MgHgB4C4 (P2/m)

MgHgB4C4 was built from MgCdB4C4 (P2/m; itself made from MgB2C2 by substitution) by replacing Cd by Hg.

VASP relaxed the cell in PBE, with PBE PAW potentials (B, C, Mg, Hg), a 520 eV cutoff, Gaussian smearing of 0.1 eV.

Computing times, on virtual CPUs of a shared server
Method | k-points | One run
PBE (VASP) | 7×11×4 | 2.6 min on 1 CPU
One run is the wall time to compute the 10-atom cell from scratch, at fixed geometry with those k-points, plus any analysis of its bands, orbitals and charges, which differs between methods.

The cell's proportions changed by 36% as it relaxed. The density of states is a broadened average over interpolated bands, and can be 20% or more from the value at the Fermi level itself. The formation energy's elemental references include diamond-cubic C.

The crystal is monoclinic (P2/m). Its primitive cell in extended XYZ format, in Å:
10
Lattice="4.6099 0 0.4148 0 2.7432 0 0.7685 0 10.0096" pbc="T T T"
B 4.909 1.372 8.407
B 0.47 1.372 2.017
B 2.771 0 2.004
B 2.608 0 8.421
C 3.537 1.372 2.023
C 1.842 1.372 8.401
C 4.17 0 8.375
C 1.208 0 2.049
Mg 0 0 0
Hg 2.689 1.372 5.212

In PBE it is unstable against its elements.

Method | Formation energy (eV/atom) | Volume per atom (Å³) | Density of states at E_F (states/eV per atom)
PBE | 0.101 | 12.57 | 0.29

It has no band gap in PBE, and the states at the Fermi level are mainly C p and B p. The machine-learned potential SevenNet-0 has no result, as it relaxes the crystal to another structure.